Relaxed structures: Ag2InAsS4

The Ag and In atoms of Ag2InAsS4 were arranged in different patterns on the sites that they share. All patterns used one cell of 16 atoms with 6 of these sites, and the atoms and the lattice relaxed.

Ag2InAsS4 (C2), relaxed in r2SCAN (VASP):
{"group": "C2", "cell": {"a": 8.327, "b": 11.321, "c": 5.889, "beta": 134.98}, "sites": [["Ag", "2a", 0, 0.9999, 0], ["Ag", "2b", 0, 0.7499, 0.5], ["As", "2b", 0, 0.25, 0.5], ["In", "2a", 0, 0.5001, 0], ["S", "4c", 0.2398, 0.3746, 0.4891], ["S", "4c", 0.2495, 0.6255, 0.0096]]}

Ag2InAsS4 (C2), relaxed in PBEsol (VASP):
{"group": "C2", "cell": {"a": 8.196, "b": 11.327, "c": 5.795, "beta": 135.0}, "sites": [["Ag", "2a", 0, 0, 0], ["Ag", "2b", 0, 0.7501, 0.5], ["As", "2b", 0, 0.25, 0.5], ["In", "2a", 0, 0.5, 0], ["S", "4c", 0.246, 0.3745, 0.9961], ["S", "4c", 0.2498, 0.6255, 0.4959]]}

Ag2InAsS4 (Fmm2), relaxed in r2SCAN (VASP):
{"group": "Fmm2", "cell": {"a": 7.671, "b": 9.155, "c": 10.617}, "sites": [["Ag", "8b", 0.25, 0.25, 0.4876], ["As", "4a", 0, 0, 0.2285], ["In", "4a", 0, 0, 0.7445], ["S", "8c", 0, 0.241, 0.6474], ["S", "8d", 0.2215, 0, 0.3785]]}

Ag2InAsS4 (Fmm2), relaxed in PBEsol (VASP):
{"group": "Fmm2", "cell": {"a": 7.665, "b": 9.073, "c": 10.317}, "sites": [["Ag", "8b", 0.25, 0.25, 0.4873], ["As", "4a", 0, 0, 0.2238], ["In", "4a", 0, 0, 0.7473], ["S", "8c", 0, 0.2426, 0.6451], ["S", "8d", 0.221, 0, 0.382]]}

Ag2InAsS4 (Ama2), relaxed in PBEsol (VASP):
{"group": "Ama2", "cell": {"a": 7.815, "b": 8.017, "c": 12.011}, "sites": [["Ag", "4a", 0, 0, 0.9793], ["Ag", "4b", 0.25, 0.2741, 0.2551], ["As", "4b", 0.25, 0.2809, 0.7418], ["In", "4a", 0, 0, 0.5216], ["S", "4b", 0.25, 0.0463, 0.4016], ["S", "4b", 0.25, 0.0504, 0.8493], ["S", "8c", 0.0001, 0.2353, 0.1256]]}

Ag2InAsS4 (Aem2), relaxed in PBEsol (VASP):
{"group": "Aem2", "cell": {"a": 7.82, "b": 7.788, "c": 12.148}, "sites": [["Ag", "4a", 0, 0, 0.0281], ["Ag", "4c", 0.227, 0.25, 0.2396], ["As", "4c", 0.2866, 0.25, 0.7651], ["In", "4b", 0.5, 0, 0.4744], ["S", "4c", 0.0617, 0.25, 0.6511], ["S", "4c", 0.4601, 0.25, 0.0953], ["S", "8d", 0.2232, 0.0006, 0.3732]]}
